Relaxed structures: Hf3Ti3N4O6

In Hf3Ti3N4O6, one O atom in 18 (next to 1 Hf and 2 Ti) was replaced by F or P. All runs used one cell of 48 atoms, in which the atoms and the lattice relaxed.

Hf3Ti3N4O6 (Amm2), relaxed in LDA:
{"group": "Amm2", "cell": {"a": 10.097, "b": 3.883, "c": 10.017}, "sites": [["Hf", "2a", 0, 0, 0.1934], ["Hf", "4c", 0.2037, 0, 0.8578], ["N", "4c", 0.1849, 0, 0.2955], ["N", "4c", 0.3406, 0, 0.69], ["O", "2a", 0, 0, 0.7615], ["O", "2b", 0.5, 0, 0.2527], ["O", "4c", 0.1394, 0, 0.0465], ["O", "4c", 0.3754, 0, 0.9601], ["Ti", "2b", 0.5, 0, 0.8016], ["Ti", "4c", 0.3159, 0, 0.1454]]}

F substituting for O (next to 1 Hf and 2 Ti) in Hf3Ti3N4O6 (Amm2), 1 in 18, relaxed in r2SCAN:
48
Lattice="-0.027 5.9215 5.0699 0.027 5.9215 -5.0699 -10.2227 0 0.0544" pbc="T T T"
F -3.808 5.922 -4.68
O -6.349 5.922 -4.55
Hf -8.13 5.922 -3.553
Hf -1.995 5.922 -3.594
N -1.847 3.951 -3.03
N -1.847 7.892 -3.03
N -8.336 3.947 -2.942
Ti -5.214 5.922 -2.901
N -8.336 7.896 -2.942
O -5.113 3.941 -2.557
O -0.007 5.922 -2.635
O -5.113 7.902 -2.557
N -3.448 5.922 -1.964
Hf -10.207 3.931 -1.898
Hf -10.207 7.912 -1.898
N -6.737 5.922 -1.82
Ti -3.226 3.959 -1.481
Ti -3.226 7.884 -1.481
Ti -6.989 3.899 -1.403
Ti -6.989 7.944 -1.403
O -1.418 3.971 -0.484
O -1.418 7.872 -0.484
O -8.796 3.905 -0.406
O -8.796 7.938 -0.406
O -3.828 3.926 0.385
O -3.828 7.917 0.385
O -6.407 3.937 0.475
O -6.407 7.906 0.475
Hf -2.089 3.918 1.415
Hf -2.089 7.925 1.415
Hf -8.155 3.948 1.509
Hf -8.155 7.895 1.509
N -1.885 5.922 2.023
Ti -5.128 3.944 2.051
N -8.367 5.922 2.13
Ti -5.128 7.899 2.051
O -0.019 3.957 2.46
O -5.113 5.922 2.48
O -0.019 7.886 2.46
N -3.475 3.949 3.123
N -3.475 7.894 3.123
N -6.74 3.958 3.207
Hf -10.227 5.922 3.185
N -6.74 7.885 3.207
Ti -3.18 5.922 3.43
Ti -7.008 5.922 3.655
O -1.512 5.922 4.583
O -8.816 5.922 4.671

F substituting for O (next to 1 Hf and 2 Ti) in Hf3Ti3N4O6 (Amm2), 1 in 18, relaxed in LDA:
48
Lattice="-0.0222 5.8641 5.0005 0.0222 5.8641 -5.0005 -10.0844 0 0.0447" pbc="T T T"
F -3.769 5.864 -4.612
O -6.253 5.864 -4.5
Hf -8.022 5.864 -3.511
Hf -1.972 5.864 -3.542
N -1.832 3.912 -2.988
N -1.832 7.816 -2.988
N -8.217 3.909 -2.913
Ti -5.142 5.864 -2.864
N -8.217 7.819 -2.913
O -0.006 5.864 -2.616
O -5.047 3.903 -2.524
O -5.047 7.825 -2.524
Hf -10.07 3.894 -1.896
N -3.403 5.864 -1.927
Hf -10.07 7.834 -1.896
N -6.655 5.864 -1.793
Ti -3.189 3.92 -1.462
Ti -3.189 7.808 -1.462
Ti -6.891 3.864 -1.395
Ti -6.891 7.864 -1.395
O -1.402 3.938 -0.48
O -1.402 7.79 -0.48
O -8.677 3.865 -0.413
O -8.677 7.863 -0.413
O -3.79 3.888 0.384
O -3.79 7.841 0.384
O -6.307 3.902 0.458
O -6.307 7.827 0.458
Hf -2.059 3.883 1.402
Hf -2.059 7.845 1.402
Hf -8.041 3.91 1.483
Hf -8.041 7.818 1.483
Ti -5.055 3.904 2.021
N -1.862 5.864 1.993
Ti -5.055 7.824 2.021
N -8.241 5.864 2.092
O -0.015 3.919 2.407
O -0.015 7.81 2.407
O -5.047 5.864 2.454
N -3.422 3.909 3.093
Hf -10.088 5.864 3.119
N -3.422 7.819 3.093
N -6.652 3.918 3.165
N -6.652 7.81 3.165
Ti -3.148 5.864 3.389
Ti -6.902 5.864 3.595
O -1.49 5.864 4.517
O -8.692 5.864 4.594

P substituting for O (next to 1 Hf and 2 Ti) in Hf3Ti3N4O6 (Amm2), 1 in 18, spin-polarized, relaxed in r2SCAN (doubtful: the cells may differ in a second way, such as a distortion that only some of them made, so their differences needn't come from the stated change):
48
Lattice="-0.0325 5.8951 5.1581 0.0325 5.8951 -5.1581 -10.1897 0 0.0695" pbc="T T T"
P -4.491 5.895 -4.882
O -6.22 5.895 -4.598
Hf -2.124 5.895 -3.718
Hf -8.067 5.895 -3.586
N -1.837 3.954 -3.056
N -1.837 7.836 -3.056
N -8.273 3.93 -2.971
N -8.273 7.86 -2.971
O -10.131 5.895 -2.655
Ti -5.033 5.895 -2.611
O -5.11 3.927 -2.343
O -5.11 7.864 -2.343
Hf -10.174 3.938 -1.923
Hf -10.174 7.852 -1.923
N -3.344 5.895 -1.83
N -6.836 5.895 -1.742
Ti -3.164 3.853 -1.472
Ti -3.164 7.938 -1.472
Ti -6.971 3.908 -1.405
Ti -6.971 7.882 -1.405
O -1.383 3.82 -0.496
O -1.383 7.97 -0.496
O -8.772 3.906 -0.409
O -8.772 7.884 -0.409
O -3.789 3.852 0.39
O -3.789 7.939 0.39
O -6.387 3.817 0.479
O -6.387 7.973 0.479
Hf -2.05 3.906 1.423
Hf -2.05 7.884 1.423
Hf -8.137 3.905 1.514
Hf -8.137 7.885 1.514
Ti -5.098 3.965 2.036
N -1.787 5.895 1.992
Ti -5.098 7.825 2.036
N -8.357 5.895 2.153
O -5.053 5.895 2.25
O -10.177 3.919 2.572
O -10.177 7.871 2.572
N -3.444 3.919 3.097
N -3.444 7.871 3.097
N -6.715 3.987 3.196
Hf -0.054 5.895 3.181
N -6.715 7.803 3.196
Ti -7.098 5.895 3.611
Ti -3.199 5.895 3.553
O -8.707 5.895 4.745
O -1.471 5.895 4.681

P substituting for O (next to 1 Hf and 2 Ti) in Hf3Ti3N4O6 (Amm2), 1 in 18, spin-polarized, relaxed in LDA (doubtful: the cells may differ in a second way, such as a distortion that only some of them made, so their differences needn't come from the stated change):
48
Lattice="-0.0379 5.8354 5.0905 0.0379 5.8354 -5.0905 -10.044 0 0.0803" pbc="T T T"
P -4.411 5.835 -4.823
O -6.125 5.835 -4.516
Hf -2.1 5.835 -3.672
Hf -7.954 5.835 -3.53
N -1.822 3.913 -3.015
N -1.822 7.758 -3.015
N -8.154 3.89 -2.925
N -8.154 7.781 -2.925
O -9.994 5.835 -2.635
Ti -4.97 5.835 -2.572
O -5.029 3.882 -2.322
O -5.029 7.789 -2.322
Hf 0.015 3.901 -1.981
Hf 0.015 7.77 -1.981
N -3.292 5.835 -1.789
N -6.737 5.835 -1.7
Ti -3.121 3.824 -1.453
Ti -3.121 7.847 -1.453
Ti -6.872 3.864 -1.376
Ti -6.872 7.807 -1.376
O -1.362 3.789 -0.487
O -1.362 7.882 -0.487
O -8.648 3.876 -0.396
O -8.648 7.795 -0.396
O -3.754 3.812 0.394
O -3.754 7.858 0.394
O -6.287 3.775 0.482
O -6.287 7.896 0.482
Hf -2.024 3.865 1.409
Hf -2.024 7.806 1.409
Hf -8.021 3.87 1.511
Hf -8.021 7.801 1.511
Ti -5.022 3.913 2.018
N -1.776 5.835 1.968
Ti -5.022 7.757 2.018
N -8.223 5.835 2.14
O -4.998 5.835 2.248
O -10.036 3.881 2.536
O -10.036 7.79 2.536
N -3.391 3.883 3.077
Hf -0.041 5.835 3.136
N -3.391 7.787 3.077
N -6.624 3.935 3.178
N -6.624 7.736 3.178
Ti -3.145 5.835 3.488
Ti -6.957 5.835 3.58
O -1.453 5.835 4.614
O -8.58 5.835 4.689
